Relaxed structures: V3Mo5

One point defect at a time was put into V3Mo5: V vacancy; Mo vacancy (next to 8 Mo); Mo vacancy (next to 2 Mo and 6 V). The perfect cell has 32 atoms. Its lattice was held, and the atoms relaxed.

V3Mo5 (Im-3m), relaxed in r2SCAN+SOC:
{"group": "Im-3m", "cell": {"a": 6.167}, "sites": [["Mo", "2a", 0, 0, 0], ["Mo", "8c", 0.25, 0.25, 0.25], ["V", "6b", 0, 0, 0.5]]}

A neutral V vacancy in V3Mo5 (Im-3m), 32-atom cell, relaxed in r2SCAN:
{"group": "I4/mmm", "cell": {"a": 8.72, "c": 12.332}, "sites": [["Mo", "4c", 0, 0.5, 0], ["Mo", "4e", 0, 0, 0.2503], ["Mo", "16n", 0, 0.2458, 0.1226], ["Mo", "16n", 0, 0.2517, 0.374], ["V", "2b", 0, 0, 0.5], ["V", "4d", 0, 0.5, 0.25], ["V", "8f", 0.25, 0.25, 0.25], ["V", "8h", 0.2476, 0.2476, 0.5]]}

A neutral V vacancy in V3Mo5 (Im-3m), 32-atom cell, relaxed in PBEsol:
{"group": "I4/mmm", "cell": {"a": 8.66, "c": 12.247}, "sites": [["Mo", "4c", 0, 0.5, 0], ["Mo", "4e", 0, 0, 0.2502], ["Mo", "16n", 0, 0.2461, 0.1227], ["Mo", "16n", 0, 0.2515, 0.3741], ["V", "2b", 0, 0, 0.5], ["V", "4d", 0, 0.5, 0.25], ["V", "8f", 0.25, 0.25, 0.25], ["V", "8h", 0.2479, 0.2479, 0.5]]}

A neutral V vacancy in V3Mo5 (Im-3m), 32-atom cell, relaxed in r2SCAN+SOC:
{"group": "I4/mmm", "cell": {"a": 8.721, "c": 12.333}, "sites": [["Mo", "4c", 0, 0.5, 0], ["Mo", "4e", 0, 0, 0.2503], ["Mo", "16n", 0, 0.2458, 0.1226], ["Mo", "16n", 0, 0.2516, 0.374], ["V", "2b", 0, 0, 0.5], ["V", "4d", 0, 0.5, 0.25], ["V", "8f", 0.25, 0.25, 0.25], ["V", "8h", 0.2476, 0.2476, 0.5]]}

A neutral Mo vacancy (next to 8 Mo) in V3Mo5 (Im-3m), 32-atom cell, relaxed in r2SCAN:
{"group": "Fm-3m", "cell": {"a": 12.332}, "sites": [["Mo", "4b", 0, 0, 0.5], ["Mo", "8c", 0.25, 0.25, 0.25], ["Mo", "32f", 0.1221, 0.1221, 0.1221], ["Mo", "32f", 0.1258, 0.1258, 0.3742], ["V", "24d", 0, 0.25, 0.25], ["V", "24e", 0, 0, 0.2503]]}

A neutral Mo vacancy (next to 8 Mo) in V3Mo5 (Im-3m), 32-atom cell, relaxed in PBEsol:
{"group": "Fm-3m", "cell": {"a": 12.247}, "sites": [["Mo", "4a", 0, 0, 0], ["Mo", "8c", 0.25, 0.25, 0.25], ["Mo", "32f", 0.1221, 0.1221, 0.3779], ["Mo", "32f", 0.1258, 0.1258, 0.1258], ["V", "24d", 0, 0.25, 0.25], ["V", "24e", 0, 0, 0.2498]]}

A neutral Mo vacancy (next to 8 Mo) in V3Mo5 (Im-3m), 32-atom cell, relaxed in r2SCAN+SOC:
{"group": "Fm-3m", "cell": {"a": 12.333}, "sites": [["Mo", "4a", 0, 0, 0], ["Mo", "8c", 0.25, 0.25, 0.25], ["Mo", "32f", 0.1221, 0.1221, 0.3779], ["Mo", "32f", 0.1258, 0.1258, 0.1258], ["V", "24d", 0, 0.25, 0.25], ["V", "24e", 0, 0, 0.2496]]}

A neutral Mo vacancy (next to 2 Mo and 6 V) in V3Mo5 (Im-3m), 32-atom cell, relaxed in r2SCAN:
{"group": "R-3m", "cell": {"a": 8.72, "c": 21.36}, "sites": [["Mo", "3b", 0, 0, 0.5], ["Mo", "6c", 0, 0, 0.1221], ["Mo", "6c", 0, 0, 0.2496], ["Mo", "6c", 0, 0, 0.3747], ["Mo", "9d", 0, 0.5, 0.5], ["Mo", "9e", 0, 0.5, 0], ["Mo", "18h", 0.0007, 0.5004, 0.7498], ["V", "18h", 0.0021, 0.501, 0.875], ["V", "18h", 0.0025, 0.5013, 0.6253]]}

A neutral Mo vacancy (next to 2 Mo and 6 V) in V3Mo5 (Im-3m), 32-atom cell, relaxed in PBEsol:
{"group": "R-3m", "cell": {"a": 8.66, "c": 21.212}, "sites": [["Mo", "3b", 0, 0, 0.5], ["Mo", "6c", 0, 0, 0.122], ["Mo", "6c", 0, 0, 0.2496], ["Mo", "6c", 0, 0, 0.3749], ["Mo", "9d", 0, 0.5, 0.5], ["Mo", "9e", 0, 0.5, 0], ["Mo", "18h", 0.001, 0.5005, 0.7497], ["V", "18h", 0.0017, 0.5008, 0.6253], ["V", "18h", 0.0019, 0.501, 0.8749]]}

A neutral Mo vacancy (next to 2 Mo and 6 V) in V3Mo5 (Im-3m), 32-atom cell, relaxed in r2SCAN+SOC:
{"group": "R-3m", "cell": {"a": 8.721, "c": 21.362}, "sites": [["Mo", "3b", 0, 0, 0.5], ["Mo", "6c", 0, 0, 0.1221], ["Mo", "6c", 0, 0, 0.2496], ["Mo", "6c", 0, 0, 0.3747], ["Mo", "9d", 0, 0.5, 0.5], ["Mo", "9e", 0, 0.5, 0], ["Mo", "18h", 0.0007, 0.5004, 0.7498], ["V", "18h", 0.0021, 0.501, 0.875], ["V", "18h", 0.0026, 0.5013, 0.6253]]}
